Relaxed structures: ScCu4P2

One point defect at a time was put into ScCu4P2: P vacancy; Cu-on-Sc antisite; Sc-on-Cu antisite. The perfect cell has 28 atoms. Its lattice was held, and the atoms relaxed.

ScCu4P2 (P42/mnm), relaxed in PBEsol:
{"group": "P4_2/mnm", "cell": {"a": 7.035, "c": 3.67}, "sites": [["Cu", "8i", 0.0871, 0.3358, 0.5], ["P", "4f", 0.2092, 0.7908, 0.5], ["Sc", "2a", 0, 0, 0]]}

A neutral P vacancy in ScCu4P2 (P42/mnm), 28-atom cell, relaxed in r2SCAN:
{"group": "Imm2", "cell": {"a": 7.396, "b": 10.018, "c": 10.018}, "sites": [["Cu", "4d", 0, 0.1883, 0.3663], ["Cu", "4d", 0, 0.2048, 0.6191], ["Cu", "4d", 0, 0.2775, 0.1286], ["Cu", "4d", 0, 0.2873, 0.8766], ["Cu", "8e", 0.2455, 0.3742, 0.2903], ["Cu", "8e", 0.2484, 0.3764, 0.7115], ["P", "2a", 0, 0, 0.7158], ["P", "2b", 0, 0.5, 0.204], ["P", "2b", 0, 0.5, 0.7905], ["P", "8e", 0.2449, 0.2874, 0.499], ["Sc", "2a", 0, 0, 0.0006], ["Sc", "2b", 0, 0.5, 0.5058], ["Sc", "4c", 0.2439, 0.5, 0.0041]]}

A neutral P vacancy in ScCu4P2 (P42/mnm), 28-atom cell, relaxed in PBEsol:
{"group": "Imm2", "cell": {"a": 7.341, "b": 9.949, "c": 9.949}, "sites": [["Cu", "4d", 0, 0.191, 0.3675], ["Cu", "4d", 0, 0.2061, 0.6203], ["Cu", "4d", 0, 0.2787, 0.1276], ["Cu", "4d", 0, 0.2868, 0.8764], ["Cu", "8e", 0.2455, 0.3744, 0.2896], ["Cu", "8e", 0.2493, 0.3764, 0.712], ["P", "2a", 0, 0, 0.7162], ["P", "2b", 0, 0.5, 0.2046], ["P", "2b", 0, 0.5, 0.7898], ["P", "8e", 0.2449, 0.287, 0.4989], ["Sc", "2a", 0, 0, 0.9996], ["Sc", "2b", 0, 0.5, 0.5055], ["Sc", "4c", 0.2434, 0.5, 0.0039]]}

A neutral Cu-on-Sc antisite in ScCu4P2 (P42/mnm), 28-atom cell, relaxed in r2SCAN:
{"group": "Imm2", "cell": {"a": 10.018, "b": 10.018, "c": 7.396}, "sites": [["Cu", "2b", 0, 0.5, 0.8649], ["Cu", "8e", 0.1243, 0.2122, 0.509], ["Cu", "8e", 0.1246, 0.2087, 0.0102], ["Cu", "8e", 0.2102, 0.3751, 0.2535], ["Cu", "8e", 0.2114, 0.3747, 0.7604], ["P", "4c", 0.2036, 0, 0.5082], ["P", "4c", 0.2154, 0, 0.0057], ["P", "4d", 0, 0.2824, 0.7595], ["P", "4d", 0, 0.2855, 0.2588], ["Sc", "2a", 0, 0, 0.2636], ["Sc", "2a", 0, 0, 0.76], ["Sc", "2b", 0, 0.5, 0.4904]]}

A neutral Cu-on-Sc antisite in ScCu4P2 (P42/mnm), 28-atom cell, relaxed in PBEsol:
{"group": "Imm2", "cell": {"a": 9.949, "b": 9.949, "c": 7.341}, "sites": [["Cu", "2b", 0, 0.5, 0.8704], ["Cu", "8e", 0.1243, 0.2125, 0.5081], ["Cu", "8e", 0.1246, 0.2093, 0.0098], ["Cu", "8e", 0.2112, 0.3751, 0.2542], ["Cu", "8e", 0.2119, 0.3748, 0.7599], ["P", "4c", 0.2046, 0, 0.5081], ["P", "4c", 0.2153, 0, 0.0061], ["P", "4d", 0, 0.2825, 0.7589], ["P", "4d", 0, 0.2867, 0.2579], ["Sc", "2a", 0, 0, 0.2621], ["Sc", "2a", 0, 0, 0.7603], ["Sc", "2b", 0, 0.5, 0.4929]]}

A neutral Sc-on-Cu antisite in ScCu4P2 (P42/mnm), 28-atom cell, relaxed in r2SCAN:
28
Lattice="0 0 7.3958 7.0836 0 3.6979 0 7.0836 3.6979" pbc="T T T"
Cu 2.414 0.644 1.806
Cu 0.596 2.35 1.891
Cu 4.129 1.099 3.698
P 2.083 2.028 3.698
Cu 1.214 4.132 3.698
Cu 0.596 2.35 5.505
Sc 3.556 3.518 5.522
P 1.541 5.677 5.477
Cu 2.414 0.644 5.59
P 5.6 1.433 5.553
Sc 0.015 0.099 7.396
Sc 7.068 0.101 7.396
Cu 4.169 1.139 7.396
P 2.112 2.089 7.396
Cu 5.89 2.903 7.396
Sc 0.882 4.237 7.396
P 4.921 4.993 7.396
Cu 2.913 5.981 7.396
Cu 6.468 4.748 9.048
P 5.6 1.433 9.239
Sc 3.556 3.518 9.269
P 1.541 5.677 9.314
Cu 4.697 6.444 9.25
Cu 5.775 2.825 11.094
P 5.203 4.989 11.094
Cu 3.05 5.848 11.094
Cu 4.697 6.444 12.937
Cu 6.468 4.748 13.14

A neutral Sc-on-Cu antisite in ScCu4P2 (P42/mnm), 28-atom cell, relaxed in PBEsol:
28
Lattice="0 0 7.3408 7.0351 0 3.6704 0 7.0351 3.6704" pbc="T T T"
Cu 2.403 0.644 1.791
Cu 0.599 2.334 1.872
Cu 4.112 1.09 3.67
P 2.067 2.009 3.67
Cu 1.2 4.106 3.67
P 1.528 5.635 5.435
Cu 2.403 0.644 5.55
P 5.559 1.428 5.511
Cu 0.599 2.334 5.468
Sc 3.531 3.498 5.482
Sc 0.011 0.091 7.341
Sc 7.021 0.089 7.341
Cu 4.148 1.129 7.341
P 2.098 2.075 7.341
Cu 5.855 2.878 7.341
Sc 0.887 4.207 7.341
P 4.886 4.961 7.341
Cu 2.881 5.945 7.341
Cu 6.417 4.706 8.993
P 5.559 1.428 9.171
Sc 3.531 3.498 9.2
P 1.528 5.635 9.246
Cu 4.661 6.395 9.18
Cu 5.746 2.813 11.011
P 5.166 4.967 11.011
Cu 3.018 5.817 11.011
Cu 4.661 6.395 12.843
Cu 6.417 4.706 13.029
